Relaxed structures: InGaBi2

In InGaBi2, every Bi atom was replaced by P or As. Each began in the structure of InGaBi2, and the atoms and the lattice relaxed within its symmetry.

InGaP2 (I-42d), relaxed in r2SCAN:
{"group": "I-42d", "cell": {"a": 5.691, "c": 11.28}, "sites": [["Ga", "4b", 0, 0, 0.5], ["In", "4a", 0, 0, 0], ["P", "8d", 0.2229, 0.75, 0.625]]}

InGaAs2 (I-42d), relaxed in r2SCAN:
{"group": "I-42d", "cell": {"a": 5.899, "c": 11.704}, "sites": [["As", "8d", 0.2245, 0.75, 0.625], ["Ga", "4b", 0, 0, 0.5], ["In", "4a", 0, 0, 0]]}
